Relaxed structures: InAl4Sb5

In InAl4Sb5, a fraction x of the Sb atoms was replaced by P. Every composition used one cell of 10 atoms with 5 of these sites, and the atoms and the lattice relaxed.

InAl4Sb5 (Cm), relaxed in PBEsol+D3(BJ) (VASP):
{"group": "Cm", "cell": {"a": 14.461, "b": 4.368, "c": 10.682, "beta": 119.53}, "sites": [["Al", "2a", 0.0027, 0, 0.0074], ["Al", "2a", 0.0977, 0.5, 0.3981], ["Al", "2a", 0.2027, 0, 0.8024], ["Al", "2a", 0.298, 0.5, 0.1932], ["In", "2a", 0.399, 0, 0.599], ["Sb", "2a", 0.0084, 0, 0.7646], ["Sb", "2a", 0.1019, 0.5, 0.1531], ["Sb", "2a", 0.1907, 0, 0.5475], ["Sb", "2a", 0.3018, 0.5, 0.9476], ["Sb", "2a", 0.3971, 0, 0.337]]}

InAl4Sb5 (Cm), relaxed in MS-B86bl (VASP):
{"group": "Cm", "cell": {"a": 14.732, "b": 4.448, "c": 10.885, "beta": 119.45}, "sites": [["Al", "2a", 0.0025, 0, 0.0066], ["Al", "2a", 0.0975, 0.5, 0.3978], ["Al", "2a", 0.2025, 0, 0.8021], ["Al", "2a", 0.2983, 0.5, 0.1937], ["In", "2a", 0.3993, 0, 0.5999], ["Sb", "2a", 0.0082, 0, 0.7639], ["Sb", "2a", 0.1017, 0.5, 0.1527], ["Sb", "2a", 0.191, 0, 0.5475], ["Sb", "2a", 0.3017, 0.5, 0.9478], ["Sb", "2a", 0.3972, 0, 0.338]]}

InAl4Sb5 (Cm), relaxed in r2SCAN+SOC (our DFT code):
{"group": "Cm", "cell": {"a": 14.646, "b": 4.42, "c": 10.821, "beta": 119.48}, "sites": [["Al", "2a", 0.2019, 0, 0.8068], ["Al", "2a", 0.2973, 0.5, 0.1977], ["Al", "2a", 0.4026, 0, 0.6022], ["Al", "2a", 0.4973, 0.5, 0.9929], ["In", "2a", 0.1009, 0.5, 0.4008], ["Sb", "2a", 0.1029, 0.5, 0.6632], ["Sb", "2a", 0.1981, 0, 0.0522], ["Sb", "2a", 0.3097, 0.5, 0.4525], ["Sb", "2a", 0.3981, 0, 0.8468], ["Sb", "2a", 0.4912, 0.5, 0.2349]]}

InAl4Sb4P (Cm), relaxed in PBEsol (our DFT code):
{"group": "Cm", "cell": {"a": 14.216, "b": 4.307, "c": 10.54, "beta": 119.63}, "sites": [["Al", "2a", 0.1019, 0.5, 0.4032], ["Al", "2a", 0.2163, 0, 0.8269], ["Al", "2a", 0.2937, 0.5, 0.1687], ["Al", "2a", 0.4851, 0.5, 0.0045], ["In", "2a", 0.4034, 0, 0.5949], ["P", "2a", 0.2993, 0.5, 0.9456], ["Sb", "2a", 0.013, 0, 0.7726], ["Sb", "2a", 0.0975, 0.5, 0.1482], ["Sb", "2a", 0.196, 0, 0.5619], ["Sb", "2a", 0.3938, 0, 0.3235]]}

InAl4Sb4P (Cm), relaxed in r2SCAN+SOC (our DFT code):
{"group": "Cm", "cell": {"a": 14.27, "b": 4.316, "c": 10.585, "beta": 119.57}, "sites": [["Al", "2a", 0.1014, 0.5, 0.4028], ["Al", "2a", 0.216, 0, 0.8261], ["Al", "2a", 0.294, 0.5, 0.1693], ["Al", "2a", 0.4854, 0.5, 0.0042], ["In", "2a", 0.4031, 0, 0.5951], ["P", "2a", 0.2999, 0.5, 0.9466], ["Sb", "2a", 0.0131, 0, 0.7725], ["Sb", "2a", 0.0975, 0.5, 0.1484], ["Sb", "2a", 0.1956, 0, 0.5612], ["Sb", "2a", 0.3939, 0, 0.3239]]}

InAl4Sb2P3 (Cm), relaxed in r2SCAN (our DFT code):
{"group": "Cm", "cell": {"a": 13.687, "b": 4.126, "c": 10.038, "beta": 119.27}, "sites": [["Al", "2a", 0.0163, 0, 0.0141], ["Al", "2a", 0.1101, 0.5, 0.3969], ["Al", "2a", 0.1848, 0, 0.7729], ["Al", "2a", 0.2864, 0.5, 0.1904], ["In", "2a", 0.4002, 0, 0.6261], ["P", "2a", 0.0109, 0, 0.7744], ["P", "2a", 0.1014, 0.5, 0.1525], ["P", "2a", 0.1888, 0, 0.5376], ["Sb", "2a", 0.2995, 0.5, 0.936], ["Sb", "2a", 0.4017, 0, 0.3491]]}

InAl4Sb2P3 (Cm), relaxed in PBEsol (our DFT code):
{"group": "Cm", "cell": {"a": 13.639, "b": 4.116, "c": 10.007, "beta": 119.33}, "sites": [["Al", "2a", 0.2136, 0, 0.8097], ["Al", "2a", 0.3157, 0.5, 0.228], ["Al", "2a", 0.3895, 0, 0.603], ["Al", "2a", 0.4835, 0.5, 0.9854], ["In", "2a", 0.0998, 0.5, 0.3731], ["P", "2a", 0.311, 0.5, 0.4629], ["P", "2a", 0.399, 0, 0.8478], ["P", "2a", 0.4895, 0.5, 0.2257], ["Sb", "2a", 0.0979, 0.5, 0.6498], ["Sb", "2a", 0.2006, 0, 0.0645]]}

InAl4Sb2P3 (Cm), relaxed in PBEsol+D3(BJ) (VASP):
{"group": "Cm", "cell": {"a": 13.522, "b": 4.081, "c": 9.921, "beta": 119.35}, "sites": [["Al", "2a", 0.017, 0, 0.0154], ["Al", "2a", 0.111, 0.5, 0.397], ["Al", "2a", 0.1837, 0, 0.7707], ["Al", "2a", 0.2861, 0.5, 0.19], ["In", "2a", 0.4001, 0, 0.6279], ["P", "2a", 0.0106, 0, 0.7747], ["P", "2a", 0.1006, 0.5, 0.152], ["P", "2a", 0.1888, 0, 0.5362], ["Sb", "2a", 0.2996, 0.5, 0.935], ["Sb", "2a", 0.4025, 0, 0.3512]]}

InAl4Sb2P3 (Cm), relaxed in MS-B86bl (VASP):
{"group": "Cm", "cell": {"a": 13.759, "b": 4.146, "c": 10.087, "beta": 119.21}, "sites": [["Al", "2a", 0.2139, 0, 0.8095], ["Al", "2a", 0.3154, 0.5, 0.2279], ["Al", "2a", 0.3898, 0, 0.6032], ["Al", "2a", 0.4834, 0.5, 0.9859], ["In", "2a", 0.0997, 0.5, 0.3737], ["P", "2a", 0.3112, 0.5, 0.4627], ["P", "2a", 0.3987, 0, 0.8476], ["P", "2a", 0.489, 0.5, 0.2255], ["Sb", "2a", 0.0983, 0.5, 0.65], ["Sb", "2a", 0.2005, 0, 0.0641]]}

InAl4Sb2P3 (Cm), relaxed in r2SCAN+SOC (our DFT code):
{"group": "Cm", "cell": {"a": 13.685, "b": 4.125, "c": 10.038, "beta": 119.28}, "sites": [["Al", "2a", 0.0163, 0, 0.0141], ["Al", "2a", 0.1101, 0.5, 0.3969], ["Al", "2a", 0.1848, 0, 0.7729], ["Al", "2a", 0.2863, 0.5, 0.1904], ["In", "2a", 0.4002, 0, 0.626], ["P", "2a", 0.0108, 0, 0.7744], ["P", "2a", 0.1013, 0.5, 0.1525], ["P", "2a", 0.1889, 0, 0.5376], ["Sb", "2a", 0.2995, 0.5, 0.9361], ["Sb", "2a", 0.4017, 0, 0.3491]]}

InAl4Sb2P3 (Cm), relaxed in HSE06 (our DFT code):
{"group": "Cm", "cell": {"a": 13.672, "b": 4.119, "c": 10.03, "beta": 119.24}, "sites": [["Al", "2a", 0.0163, 0, 0.0141], ["Al", "2a", 0.11, 0.5, 0.3969], ["Al", "2a", 0.1848, 0, 0.7729], ["Al", "2a", 0.2865, 0.5, 0.1903], ["In", "2a", 0.4002, 0, 0.6261], ["P", "2a", 0.0106, 0, 0.7741], ["P", "2a", 0.1014, 0.5, 0.1525], ["P", "2a", 0.1891, 0, 0.5377], ["Sb", "2a", 0.2995, 0.5, 0.936], ["Sb", "2a", 0.4017, 0, 0.3493]]}

InAl4SbP4 (Cm), relaxed in PBEsol (our DFT code):
{"group": "Cm", "cell": {"a": 13.321, "b": 4.018, "c": 9.824, "beta": 119.46}, "sites": [["Al", "2a", 0.0211, 0, 0.0128], ["Al", "2a", 0.0925, 0.5, 0.3914], ["Al", "2a", 0.1875, 0, 0.7755], ["Al", "2a", 0.3025, 0.5, 0.2159], ["In", "2a", 0.3954, 0, 0.6047], ["P", "2a", 0.0066, 0, 0.7632], ["P", "2a", 0.1075, 0.5, 0.1586], ["P", "2a", 0.1825, 0, 0.5316], ["P", "2a", 0.3997, 0, 0.3475], ["Sb", "2a", 0.3046, 0.5, 0.9488]]}

InAl4SbP4 (Cm), relaxed in r2SCAN+SOC (our DFT code):
{"group": "Cm", "cell": {"a": 13.359, "b": 4.026, "c": 9.851, "beta": 119.42}, "sites": [["Al", "2a", 0.0207, 0, 0.0127], ["Al", "2a", 0.0926, 0.5, 0.3915], ["Al", "2a", 0.1877, 0, 0.7761], ["Al", "2a", 0.3023, 0.5, 0.2153], ["In", "2a", 0.3954, 0, 0.6044], ["P", "2a", 0.0071, 0, 0.7637], ["P", "2a", 0.1076, 0.5, 0.1587], ["P", "2a", 0.1823, 0, 0.5322], ["P", "2a", 0.3996, 0, 0.3468], ["Sb", "2a", 0.3045, 0.5, 0.9486]]}

InAl4SbP4 (Cm), relaxed in HSE06 (our DFT code):
{"group": "Cm", "cell": {"a": 13.348, "b": 4.022, "c": 9.845, "beta": 119.39}, "sites": [["Al", "2a", 0.0207, 0, 0.0126], ["Al", "2a", 0.0926, 0.5, 0.3915], ["Al", "2a", 0.1877, 0, 0.7761], ["Al", "2a", 0.3023, 0.5, 0.2151], ["In", "2a", 0.3955, 0, 0.6045], ["P", "2a", 0.0069, 0, 0.7635], ["P", "2a", 0.1076, 0.5, 0.1587], ["P", "2a", 0.1826, 0, 0.5323], ["P", "2a", 0.3996, 0, 0.347], ["Sb", "2a", 0.3045, 0.5, 0.9486]]}

InAl4P5 (Cm), relaxed in PBEsol+D3(BJ) (VASP):
{"group": "Cm", "cell": {"a": 12.898, "b": 3.893, "c": 9.529, "beta": 119.52}, "sites": [["Al", "2a", 0.0035, 0, 0.0092], ["Al", "2a", 0.0966, 0.5, 0.3972], ["Al", "2a", 0.2035, 0, 0.8031], ["Al", "2a", 0.2974, 0.5, 0.1912], ["In", "2a", 0.3988, 0, 0.5989], ["P", "2a", 0.0114, 0, 0.7693], ["P", "2a", 0.1025, 0.5, 0.1542], ["P", "2a", 0.1877, 0, 0.5467], ["P", "2a", 0.3026, 0.5, 0.9471], ["P", "2a", 0.396, 0, 0.3331]]}

InAl4P5 (Cm), relaxed in MS-B86bl (VASP):
{"group": "Cm", "cell": {"a": 13.099, "b": 3.95, "c": 9.675, "beta": 119.47}, "sites": [["Al", "2a", 0.0037, 0, 0.0087], ["Al", "2a", 0.0962, 0.5, 0.3966], ["Al", "2a", 0.2034, 0, 0.8028], ["Al", "2a", 0.2978, 0.5, 0.1915], ["In", "2a", 0.3984, 0, 0.5999], ["P", "2a", 0.0118, 0, 0.7696], ["P", "2a", 0.1026, 0.5, 0.154], ["P", "2a", 0.1871, 0, 0.5463], ["P", "2a", 0.3028, 0.5, 0.9472], ["P", "2a", 0.3962, 0, 0.3334]]}

InAl4P5 (Cm), relaxed in r2SCAN+SOC (our DFT code):
{"group": "Cm", "cell": {"a": 13.031, "b": 3.93, "c": 9.629, "beta": 119.47}, "sites": [["Al", "2a", 0.0035, 0, 0.0087], ["Al", "2a", 0.0963, 0.5, 0.397], ["Al", "2a", 0.2033, 0, 0.8029], ["Al", "2a", 0.2975, 0.5, 0.1914], ["In", "2a", 0.3989, 0, 0.5992], ["P", "2a", 0.0117, 0, 0.7696], ["P", "2a", 0.1024, 0.5, 0.1541], ["P", "2a", 0.1875, 0, 0.5467], ["P", "2a", 0.3026, 0.5, 0.9473], ["P", "2a", 0.3961, 0, 0.333]]}

InAl4P5 (Cm), relaxed in HSE06 (our DFT code):
{"group": "Cm", "cell": {"a": 13.025, "b": 3.927, "c": 9.625, "beta": 119.46}, "sites": [["Al", "2a", 0.0035, 0, 0.0088], ["Al", "2a", 0.0963, 0.5, 0.397], ["Al", "2a", 0.2033, 0, 0.8029], ["Al", "2a", 0.2976, 0.5, 0.1913], ["In", "2a", 0.399, 0, 0.5992], ["P", "2a", 0.0115, 0, 0.7694], ["P", "2a", 0.1025, 0.5, 0.1541], ["P", "2a", 0.1877, 0, 0.5468], ["P", "2a", 0.3026, 0.5, 0.9473], ["P", "2a", 0.3961, 0, 0.3333]]}
